Crystal record: MgLiHg (F-43m)

MgLiHg was built from MgCuSn (F-43m) by replacing Cu by Li, then replacing Sn by Hg.

How was it computed?
Structure relaxed by PBE in the program VASP. Relaxed separately: the machine-learned potential PET-MAD-S 1.6, r2SCAN (GPAW) and PBEsol (GPAW).

Computing times, on virtual CPUs of a shared server
Method | k-points | One run
PBE (VASP) | 9×9×9 | not given
PBEsol (GPAW) | 9×9×9 | 23 s on 2 CPUs
r2SCAN (GPAW) | 9×9×9 | 60 s on 2 CPUs
PET-MAD-S 1.6 | n/a | under 1 s on 1 CPU
One run is the wall time to compute the 3-atom cell from scratch, at fixed geometry with those k-points, plus any analysis of its bands, orbitals and charges, which differs between methods.

A machine-learned potential finds that this structure, once disturbed, distorts and gains at least 235 meV per atom. The density of states is a broadened average over interpolated bands, and can be 20% or more from the value at the Fermi level itself. The Fermi velocity is from interpolated bands, which at times puts it 10 to 20% too low.

Where are the atoms?
The crystal is cubic (F-43m). Its primitive cell in extended XYZ format, in Å:
3
Lattice="0 3.1956 3.1956 3.1956 0 3.1956 3.1956 3.1956 0" pbc="T T T"
Mg 1.598 1.598 1.598
Li 0 0 0
Hg 4.793 4.793 4.793

What does the calculation predict?
Property | PBE | PET-MAD-S 1.6 | r2SCAN | PBEsol
Formation energy (eV/atom) | −0.068 | −0.049 | n/a | −0.074
Volume per atom (Å³) | 21.76 | 20.88 | 21.28 | 20.92
Density of states at E_F (states/eV per atom) | 0.48 | n/a | 0.45 | 0.47
Highest phonon at Γ (cm⁻¹) | 349 | 378 | 372 | 374
Mean Fermi velocity (10⁵ m/s) | 9.0 | n/a | 9.6 | 9.1

It has no band gap in PBE. Local-orbital PBE in the program SIESTA disagrees on the formation energy, giving −0.240 eV/atom.

What is known of its stability?
At 0 K, PBE finds almost no stiffness against one strain, though PBEsol finds no imaginary vibration at the zone centre.